Relaxed structures: Ge2Si3C3Sn2

In Ge2Si3C3Sn2, every Si atom was replaced by Mo, Hf or Pb. Each began in the structure of Ge2Si3C3Sn2, and the atoms and the lattice relaxed within its symmetry.

Ge2Si3C3Sn2 (P3m1), unstable to distortion according to a learned potential, relaxed in rev-vdW-DF2 (Quantum ESPRESSO):
{"group": "P3m1", "cell": {"a": 3.276, "c": 17.688}, "sites": [["C", "1a", 0, 0, 0.5343], ["C", "1b", "1/3", "2/3", 0.6743], ["C", "1c", "2/3", "1/3", 0.3936], ["Ge", "1a", 0, 0, 0.8819], ["Ge", "1b", "1/3", "2/3", 0.2063], ["Si", "1a", 0, 0, 0.4284], ["Si", "1b", "1/3", "2/3", 0.5702], ["Si", "1c", "2/3", "1/3", 0.2869], ["Sn", "1a", 0, 0, 0.7285], ["Sn", "1b", "1/3", "2/3", 0.0456]]}
